Relaxed structures: Zr3MoRu2Si3

In Zr3MoRu2Si3, a fraction x of the Ru atoms was replaced by V. Every composition used one cell of 9 atoms with 2 of these sites, and the atoms and the lattice relaxed.

Zr3MoVRuSi3 (Pm), spin-polarized, relaxed in PBEsol (VASP):
{"group": "Pm", "cell": {"a": 6.865, "b": 3.507, "c": 6.866, "beta": 119.51}, "sites": [["Mo", "1a", 0.7505, 0, 0.7501], ["Ru", "1a", 0.0014, 0, 0.2533], ["Si", "1a", 0.3286, 0, 0.665], ["Si", "1a", 0.6661, 0, 0.3296], ["Si", "1b", 0.0042, 0.5, 0.0087], ["V", "1a", 0.2527, 0, 0.0001], ["Zr", "1b", 0.4069, 0.5, 0.4054], ["Zr", "1b", 0.5919, 0.5, 0.9944], ["Zr", "1b", 0.9977, 0.5, 0.5933]]}

Zr3MoV2Si3 (Amm2), spin-polarized, relaxed in PBEsol (VASP):
{"group": "Amm2", "cell": {"a": 3.557, "b": 11.875, "c": 6.91}, "sites": [["Mo", "2a", 0, 0, 0.2486], ["Si", "2b", 0.5, 0, 0.9948], ["Si", "4d", 0, 0.1679, 0.5025], ["V", "4d", 0, 0.1259, 0.8725], ["Zr", "2b", 0.5, 0, 0.5953], ["Zr", "4e", 0.5, 0.2013, 0.2056]]}
